Crystal record: ScSe5 (Cmcm)

The starting structure is a calculated one from the Alexandria database (agm002239122).

How was it computed?
We optimised the atoms and lattice with plane-wave r2SCAN+D3(BJ) in our DFT code, keeping the symmetry. We then ran the hybrid HSE06+D3(BJ) (our DFT code) and vdW-DF3-opt2 (Quantum ESPRESSO) on the result. For comparison we relaxed it with rVV10 (our DFT code).

Computing times, on virtual CPUs of a shared AMD EPYC server
Method | k-points | One run
r2SCAN+D3(BJ) (our DFT code) | 8×8×3 | 2.5 min on 1 CPU
r2SCAN+D3(BJ) (VASP) | 8×8×3 | not given
rVV10 (our DFT code) | 8×8×3 | 94 s on 1 CPU
vdW-DF3-opt2 (Quantum ESPRESSO) | 8×8×3 | not given
r2SCAN+rVV10+SOC (our DFT code) | 8×8×3 | 90 s on 12 CPUs
HSE06+D3(BJ) (our DFT code) | 8×8×3 | 2.8 min on 12 CPUs
One run is the wall time to compute the 12-atom cell from scratch, at fixed geometry with those k-points, plus any analysis of its bands, orbitals and charges, which differs between methods.

HSE06+D3(BJ) tends to make a metal's bands too wide and its moments too large, so a GGA is often nearer to measurement. vdW-DF3-opt2 is a nonlocal van der Waals functional of the third generation, whose exchange and kernel were fitted together to molecular dimers. The density of states is a broadened average over interpolated bands, and can be 20% or more from the value at the Fermi level itself.

Where are the atoms?
The crystal is orthorhombic (Cmcm). Its primitive cell in POSCAR format:
ScSe5
1.0
-3.5331 0 0
-1.7666 7.1452 0
0 0 -12.225
Sc Se
2 10
Direct
0.8245 0.351 0.75
0.1755 0.649 0.25
0.1821 0.6358 0.75
0.8179 0.3642 0.25
0.7174 0.5651 0.9361
0.2826 0.4349 0.0639
0.2826 0.4349 0.4361
0.7174 0.5651 0.5639
0.5495 0.901 0.3446
0.4505 0.099 0.6554
0.4505 0.099 0.8446
0.5495 0.901 0.1554

What does the calculation predict?
Property | Method and value
Formation energy (eV/atom) | r2SCAN+D3(BJ) gives −0.699, rVV10 gives −0.580
Volume per atom (Å³) | r2SCAN+D3(BJ) gives 25.72, rVV10 gives 26.60
Bulk modulus (GPa) | rVV10 gives 28
Density of states within 0.4 eV of E_F (states/eV per atom) | r2SCAN+D3(BJ) gives 0.35, HSE06+D3(BJ) gives 0.25, rVV10 gives 0.45, vdW-DF3-opt2 gives 0.40
Highest phonon at Γ (cm⁻¹) | rVV10 gives 303

It has no band gap in r2SCAN+D3(BJ), and the states at the Fermi level are mainly Se p. It has none in HSE06+D3(BJ) either.

What is known of its stability?
At 0 K, rVV10 finds no imaginary vibration at the zone centre.